Relaxed structures: Rh3Ni3Ru2Al8

The Ni and Rh atoms of Rh3Ni3Ru2Al8 were arranged in different patterns on the sites that they share. All patterns used one cell of 16 atoms with 6 of these sites, and the atoms and the lattice relaxed.

Rh3Ni3Ru2Al8 (P4/mmm), P4/mmm order with 50% unlike pairs, relaxed in r2SCAN:
{"group": "P4/mmm", "cell": {"a": 4.138, "c": 11.868}, "sites": [["Al", "4i", 0, 0.5, 0.1283], ["Al", "4i", 0, 0.5, 0.3756], ["Ni", "1d", 0.5, 0.5, 0.5], ["Ni", "2h", 0.5, 0.5, 0.2515], ["Rh", "1a", 0, 0, 0], ["Rh", "1b", 0, 0, 0.5], ["Rh", "1c", 0.5, 0.5, 0], ["Ru", "2g", 0, 0, 0.2519]]}

Rh3Ni3Ru2Al8 (P4/mmm), P4/mmm order with 50% unlike pairs, relaxed in PBEsol:
{"group": "P4/mmm", "cell": {"a": 4.134, "c": 11.842}, "sites": [["Al", "4i", 0, 0.5, 0.1284], ["Al", "4i", 0, 0.5, 0.3756], ["Ni", "1d", 0.5, 0.5, 0.5], ["Ni", "2h", 0.5, 0.5, 0.2514], ["Rh", "1a", 0, 0, 0], ["Rh", "1b", 0, 0, 0.5], ["Rh", "1c", 0.5, 0.5, 0], ["Ru", "2g", 0, 0, 0.252]]}

Rh3Ni3Ru2Al8 (P4/mmm), P4/mmm order with 50% unlike pairs, relaxed in r2SCAN+rVV10:
{"group": "P4/mmm", "cell": {"a": 4.129, "c": 11.844}, "sites": [["Al", "4i", 0, 0.5, 0.1283], ["Al", "4i", 0, 0.5, 0.3756], ["Ni", "1d", 0.5, 0.5, 0.5], ["Ni", "2h", 0.5, 0.5, 0.2515], ["Rh", "1a", 0, 0, 0], ["Rh", "1b", 0, 0, 0.5], ["Rh", "1c", 0.5, 0.5, 0], ["Ru", "2g", 0, 0, 0.2519]]}

Rh3Ni3Ru2Al8 (P4/mmm), P4/mmm order with 83% unlike pairs, relaxed in r2SCAN:
{"group": "P4/mmm", "cell": {"a": 4.186, "c": 11.615}, "sites": [["Al", "4i", 0, 0.5, 0.1236], ["Al", "4i", 0, 0.5, 0.374], ["Ni", "1c", 0.5, 0.5, 0], ["Ni", "2g", 0, 0, 0.2477], ["Rh", "1d", 0.5, 0.5, 0.5], ["Rh", "2h", 0.5, 0.5, 0.2469], ["Ru", "1a", 0, 0, 0], ["Ru", "1b", 0, 0, 0.5]]}

Rh3Ni3Ru2Al8 (P4/mmm), P4/mmm order with 83% unlike pairs, relaxed in PBEsol:
{"group": "P4/mmm", "cell": {"a": 4.183, "c": 11.586}, "sites": [["Al", "4i", 0, 0.5, 0.1234], ["Al", "4i", 0, 0.5, 0.3739], ["Ni", "1c", 0.5, 0.5, 0], ["Ni", "2g", 0, 0, 0.2476], ["Rh", "1d", 0.5, 0.5, 0.5], ["Rh", "2h", 0.5, 0.5, 0.247], ["Ru", "1a", 0, 0, 0], ["Ru", "1b", 0, 0, 0.5]]}

Rh3Ni3Ru2Al8 (P4/mmm), P4/mmm order with 83% unlike pairs, relaxed in r2SCAN+rVV10:
{"group": "P4/mmm", "cell": {"a": 4.177, "c": 11.591}, "sites": [["Al", "4i", 0, 0.5, 0.1236], ["Al", "4i", 0, 0.5, 0.3739], ["Ni", "1c", 0.5, 0.5, 0], ["Ni", "2g", 0, 0, 0.2477], ["Rh", "1d", 0.5, 0.5, 0.5], ["Rh", "2h", 0.5, 0.5, 0.2469], ["Ru", "1a", 0, 0, 0], ["Ru", "1b", 0, 0, 0.5]]}

Rh3Ni3Ru2Al8 (P4/mmm), P4/mmm order with 67% unlike pairs, relaxed in r2SCAN:
{"group": "P4/mmm", "cell": {"a": 4.152, "c": 11.792}, "sites": [["Al", "4i", 0, 0.5, 0.1288], ["Al", "4i", 0, 0.5, 0.3763], ["Ni", "1b", 0, 0, 0.5], ["Ni", "2h", 0.5, 0.5, 0.2531], ["Rh", "1a", 0, 0, 0], ["Rh", "1c", 0.5, 0.5, 0], ["Rh", "1d", 0.5, 0.5, 0.5], ["Ru", "2g", 0, 0, 0.2534]]}

Rh3Ni3Ru2Al8 (P4/mmm), P4/mmm order with 67% unlike pairs, relaxed in PBEsol:
{"group": "P4/mmm", "cell": {"a": 4.15, "c": 11.758}, "sites": [["Al", "4i", 0, 0.5, 0.1288], ["Al", "4i", 0, 0.5, 0.3762], ["Ni", "1b", 0, 0, 0.5], ["Ni", "2h", 0.5, 0.5, 0.2532], ["Rh", "1a", 0, 0, 0], ["Rh", "1c", 0.5, 0.5, 0], ["Rh", "1d", 0.5, 0.5, 0.5], ["Ru", "2g", 0, 0, 0.2534]]}

Rh3Ni3Ru2Al8 (P4/mmm), P4/mmm order with 67% unlike pairs, relaxed in r2SCAN+rVV10:
{"group": "P4/mmm", "cell": {"a": 4.143, "c": 11.766}, "sites": [["Al", "4i", 0, 0.5, 0.1288], ["Al", "4i", 0, 0.5, 0.3763], ["Ni", "1b", 0, 0, 0.5], ["Ni", "2h", 0.5, 0.5, 0.2531], ["Rh", "1a", 0, 0, 0], ["Rh", "1c", 0.5, 0.5, 0], ["Rh", "1d", 0.5, 0.5, 0.5], ["Ru", "2g", 0, 0, 0.2534]]}

Rh3Ni3Ru2Al8 (P4mm), relaxed in PBEsol:
{"group": "P4mm", "cell": {"a": 4.167, "c": 11.635}, "sites": [["Al", "2c", 0, 0.5, 0.1327], ["Al", "2c", 0, 0.5, 0.3817], ["Al", "2c", 0, 0.5, 0.6207], ["Al", "2c", 0, 0.5, 0.8728], ["Ni", "1a", 0, 0, 0.4998], ["Ni", "1b", 0.5, 0.5, 0.2577], ["Ni", "1b", 0.5, 0.5, 0.5002], ["Rh", "1a", 0, 0, 0.0038], ["Rh", "1b", 0.5, 0.5, 0.0045], ["Rh", "1b", 0.5, 0.5, 0.7463], ["Ru", "1a", 0, 0, 0.2583], ["Ru", "1a", 0, 0, 0.7451]]}

Rh3Ni3Ru2Al8 (P4mm), relaxed in r2SCAN+rVV10:
{"group": "P4mm", "cell": {"a": 4.163, "c": 11.632}, "sites": [["Al", "2c", 0, 0.5, 0.1326], ["Al", "2c", 0, 0.5, 0.3819], ["Al", "2c", 0, 0.5, 0.6206], ["Al", "2c", 0, 0.5, 0.8728], ["Ni", "1a", 0, 0, 0.4999], ["Ni", "1b", 0.5, 0.5, 0.2577], ["Ni", "1b", 0.5, 0.5, 0.5002], ["Rh", "1a", 0, 0, 0.0038], ["Rh", "1b", 0.5, 0.5, 0.0046], ["Rh", "1b", 0.5, 0.5, 0.7462], ["Ru", "1a", 0, 0, 0.2584], ["Ru", "1a", 0, 0, 0.745]]}
